Relaxed structures: Hg2SnSiP4

In Hg2SnSiP4, every Hg atom was replaced by Mg or Cd. Each began in the structure of Hg2SnSiP4, and the atoms and the lattice relaxed within its symmetry.

Hg2SnSiP4 (I-4), relaxed in r2SCAN+rVV10 (our DFT code):
{"group": "I-4", "cell": {"a": 5.76, "c": 11.08}, "sites": [["Hg", "2a", 0, 0, 0], ["Hg", "2d", 0, 0.5, 0.75], ["P", "8g", 0.2256, 0.271, 0.3662], ["Si", "2c", 0, 0.5, 0.25], ["Sn", "2b", 0, 0, 0.5]]}

Mg2SnSiP4 (I-4), relaxed in r2SCAN (our DFT code):
{"group": "I-4", "cell": {"a": 5.8, "c": 10.887}, "sites": [["Mg", "2a", 0, 0, 0], ["Mg", "2d", 0, 0.5, 0.75], ["P", "8g", 0.227, 0.2714, 0.366], ["Si", "2c", 0, 0.5, 0.25], ["Sn", "2b", 0, 0, 0.5]]}

Cd2SnSiP4 (I-4), relaxed in r2SCAN+rVV10 (our DFT code):
{"group": "I-4", "cell": {"a": 5.791, "c": 11.012}, "sites": [["Cd", "2a", 0, 0, 0], ["Cd", "2d", 0, 0.5, 0.75], ["P", "8g", 0.2237, 0.2709, 0.3662], ["Si", "2c", 0, 0.5, 0.25], ["Sn", "2b", 0, 0, 0.5]]}

Cd2SnSiP4 (I-4), held on the lattice of Hg2SnSiP4, relaxed in r2SCAN (our DFT code):
{"group": "I-4", "cell": {"a": 5.782, "c": 11.122}, "sites": [["Cd", "2a", 0, 0, 0], ["Cd", "2d", 0, 0.5, 0.75], ["P", "8g", 0.2234, 0.271, 0.3662], ["Si", "2c", 0, 0.5, 0.25], ["Sn", "2b", 0, 0, 0.5]]}

Cd2SnSiP4 (I-4), held on the lattice of Hg2SnSiP4, relaxed in PBEsol (VASP):
{"group": "I-4", "cell": {"a": 5.745, "c": 11.12}, "sites": [["Cd", "2a", 0, 0, 0], ["Cd", "2d", 0, 0.5, 0.75], ["P", "8g", 0.2263, 0.2708, 0.3662], ["Si", "2c", 0, 0.5, 0.25], ["Sn", "2b", 0, 0, 0.5]]}
